Crystal record: LiAg2PCl6 (R3)

This crystal was modelled from LiAg2BiCl6 (R3) by replacing Bi by P.

r2SCAN: meta-GGA DFT (VASP), gave the structure
HSE06: hybrid DFT (VASP), at the r2SCAN geometry
PBEsol: plane-wave DFT (GPAW), relaxed for itself
PET-MAD-S 1.6: machine-learned potential, relaxed for itself

Computing times, on virtual CPUs of a shared Intel Xeon server
Method | k-points | One run
r2SCAN (VASP) | 4×4×4 | not given
PBEsol (GPAW) | 4×4×4 | 3.8 min on 2 CPUs
r2SCAN-L (VASP) | 4×4×4 | not given
HSE06 (VASP) | 3×3×3 | not given
PET-MAD-S 1.6 | n/a | under 1 s on 1 CPU
One run is the wall time to compute the 10-atom cell from scratch, at fixed geometry with those k-points, plus any analysis of its bands, orbitals and charges, which differs between methods. Semilocal runs correct the energies, forces and stresses of HSE06 (VASP) for a coarse k-mesh, and a single run's time leaves them out.

An atom moved by 2.9 Å as the cell relaxed, so its bonds may not be those that it was built with. The cell's proportions changed by 22% as it relaxed. The formation energy's elemental references include orthorhombic P. The HSE06 k-mesh is coarse, which can put its gap about 0.05 eV off.

The crystal is trigonal (R3). Its primitive cell in POSCAR format:
LiAg2PCl6
1.0
3.5248 2.0351 7.5937
-3.5248 2.0351 7.5937
0 -4.0701 7.5937
Li Cl Ag P
1 6 2 1
Direct
0.0421 0.0421 0.0421
0.3486 0.0587 0.7081
0.0587 0.7081 0.3486
0.7081 0.3486 0.0587
0.3199 0.5436 0.8352
0.5436 0.8352 0.3199
0.8352 0.3199 0.5436
0.7023 0.7023 0.7023
0.4233 0.4233 0.4233
0.5265 0.5265 0.5265

Li has 3 Cl at 2.26 Å.

At 0 K, PET-MAD-S 1.6 finds a vibration that is very soft or unstable.

Property | r2SCAN | HSE06 | PBEsol | PET-MAD-S 1.6
Band gap (eV) | 3.36 | 4.42 | 2.81 | n/a
Formation energy (eV/atom) | −0.928 | n/a | −0.803 | −0.938
Volume per atom (Å³) | 32.68 | n/a | 32.20 | 32.93

In r2SCAN the gap is direct; the valence edge is mainly Ag d and Cl p; the conduction edge is mainly Cl p, P s and Ag s. Local-orbital WC in the program SIESTA disagrees on the volume per atom, giving 29.59 Å³.